Computed properties of KNaZnCdBiSb (P3m1)

KNaZnCdBiSb was derived from KNaCd2Sb2 (P-3m1) by making a 1 + 1 superlattice of Sb and Bi (0001) planes (on the ordered crystal's own axes), then replacing 50% of the Cd by Zn in an ordered pattern.

r2SCAN: meta-GGA DFT (VASP), gave the structure
PBEsol: plane-wave DFT (VASP), relaxed for itself
PET-OMAD-S: machine-learned potential, relaxed for itself
LDA: plane-wave DFT (GPAW), relaxed for itself

Computing times, on virtual CPUs of a shared Intel Xeon server
Method | k-points | One run
r2SCAN (VASP) | 9×9×4 | not given
PBEsol (VASP) | 9×9×4 | not given
LDA (GPAW) | 9×9×4 | 2.5 min on 2 CPUs
r2SCAN+D3(BJ) (GPAW) | 9×9×4 | 3.8 min on 8 CPUs
mTASK (VASP) | 9×9×4 | not given
HSE06 (VASP) | 8×8×4 | not given
PET-OMAD-S | n/a | under 1 s on 1 CPU
One run is the wall time to compute the 6-atom cell from scratch, at fixed geometry with those k-points, plus any analysis of its bands, orbitals and charges, which differs between methods. HSE06 (VASP) takes its exact exchange from every second k-point along each axis.

Optical values are for the mean permittivity over polarisations, from direct transitions, broadened by 0.1 eV or more, and lack excitons, local fields and phonons. They have a k-mesh of their own (14×14×6), which can leave them a few per cent off. Free electrons have Gaussian fillings of 0.2 eV here, and an assumed damping of 0.1 eV. In tests on known metals, the reflectance of orange or red light was typically 5 points off, but up to 30 in coloured ones such as copper and gold. In tests on known crystals, the index and extinction at 193 nm were typically 0.1 off, and at times 0.6. The density of states is a broadened average over interpolated bands, and can be 20% or more from the value at the Fermi level itself.

Property | Method and value
Formation energy (eV/atom) | r2SCAN gives −0.380, PBEsol gives −0.255, PET-OMAD-S gives −0.255, LDA gives −0.276
Volume per atom (Å³) | r2SCAN gives 29.99, PBEsol gives 29.10, PET-OMAD-S gives 29.05, LDA gives 27.33
Reflectance at 589 nm (%) | r2SCAN gives 41.4, PBEsol gives 47.6
Refractive index at 589 nm | r2SCAN gives 4.38, PBEsol gives 4.47
Extinction coefficient at 193 nm | r2SCAN gives 1.75, PBEsol gives 1.75
Bulk modulus (GPa) | PET-OMAD-S gives 23
Density of states at E_F (states/eV per atom) | r2SCAN gives 0.05, PBEsol gives 0.09, LDA gives 0.10

It has no band gap in r2SCAN. It has none in HSE06 either.

At 0 K, PET-OMAD-S finds a vibration that is very soft or unstable.

Trigonal, P3m1 (No. 156), with a = 4.729 Å, c = 9.290 Å
Na 1a (0, 0, 0.504)
K 1a (0, 0, 0.003)
Zn 1c (2/3, 1/3, 0.298)
Cd 1b (1/3, 2/3, 0.662)
Bi 1c (2/3, 1/3, 0.748)
Sb 1b (1/3, 2/3, 0.285)